Crystal record: SrOsIrSe6 (P312)

This crystal was derived from SrRuIrO6 (P312) by replacing O by Se, then replacing Ru by Os.

How was it computed?
We optimised the atoms and lattice with plane-wave PBEsol in our DFT code, keeping the symmetry. For comparison we relaxed it with the hybrid HSE06 (our DFT code) and the machine-learned potential PET-OMat-S.

Computing times, on virtual CPUs of a shared AMD EPYC server
Method | k-points | One run
PBEsol (our DFT code) | 5×5×6 | 46 s on 1 CPU
r2SCAN (VASP) | 5×5×6 | not given
OFR2 (VASP) | 5×5×6 | not given
HSE06 (our DFT code) | 5×5×6 | 79 s on 6 CPUs
PET-OMat-S | n/a | under 1 s on 1 CPU
One run is the wall time to compute the 9-atom cell from scratch, at fixed geometry with those k-points, plus any analysis of its bands, orbitals and charges, which differs between methods.

A machine-learned potential finds that this structure, once disturbed, distorts and gains at least 5 meV per atom. HSE06 tends to make a metal's bands too wide and its moments too large, so a GGA is often nearer to measurement. The density of states is a broadened average over interpolated bands, and can be 20% or more from the value at the Fermi level itself.

Where are the atoms?
The crystal is trigonal (P312). Its primitive cell in extended XYZ format, in Å:
9
Lattice="6.7917 0 0 -3.3959 5.8818 0 0 0 5.1996" pbc="T T T"
Se -1.335 2.327 3.943
Se 2.048 3.562 3.943
Se -0.713 5.874 3.943
Se 0.713 5.874 1.256
Se 1.335 2.327 1.256
Se -2.048 3.562 1.256
Sr 0 0 0
Os 0 3.921 2.6
Ir 3.396 1.961 2.6

What does the calculation predict?
Property | PBEsol | HSE06 | PET-OMat-S
Formation energy (eV/atom) | −0.410 | −0.451 | −0.415
Volume per atom (Å³) | 23.08 | 22.66 | 25.30
Bulk modulus (GPa) | 63 | 85 | 30
Density of states at E_F (states/eV per atom) | 0.58 | 0.33 | n/a
Shear modulus (GPa) | 19 | 38 | 9
Debye temperature from elasticity (K) | 188 | 260 | 127

It has no band gap in PBEsol, and the states at the Fermi level are mainly Se p and Os d. It has none in HSE06 either. BLYP in the program VASP has no result, as it relaxes the crystal to another structure.

What is known of its stability?
At 0 K, PBEsol finds it unstable, with imaginary vibration at the zone centre (down to 44i cm⁻¹).